Relaxed structures: Pd2TeSeS2

Biaxial strain was applied to a sheet of Pd2TeSeS2 in its plane. Positive strain is tensile. Only the atoms relaxed in the strained cells.

A sheet of Pd2TeSeS2, -1% biaxial strain in its plane, relaxed in PBE (VASP):
6
Lattice="5.6378 -0.0011 0 -0.0501 5.8022 0 0 0 14.7267" pbc="T T F"
S 3.677 2.141 6.575
Se 2.065 5.049 6.618
Pd 4.339 0.012 7.321
Pd 1.537 2.773 7.349
S 0.884 0.62 7.966
Te 4.853 3.484 8.238

A sheet of Pd2TeSeS2, +1% biaxial strain in its plane, relaxed in PBE (VASP):
6
Lattice="5.7517 -0.0011 0 -0.0511 5.9195 0 0 0 14.7267" pbc="T T F"
S 3.725 2.165 6.639
Se 2.131 5.136 6.666
Pd 4.424 0.011 7.321
Pd 1.565 2.827 7.344
S 0.876 0.647 7.907
Te 4.984 3.576 8.189

A sheet of Pd2TeSeS2, +2% biaxial strain in its plane, relaxed in PBE (VASP):
6
Lattice="5.8087 -0.0011 0 -0.0516 5.9781 0 0 0 14.7267" pbc="T T F"
S 3.75 2.178 6.671
Se 2.163 5.181 6.689
Pd 4.466 0.01 7.322
Pd 1.58 2.855 7.342
S 0.873 0.659 7.878
Te 5.048 3.622 8.164
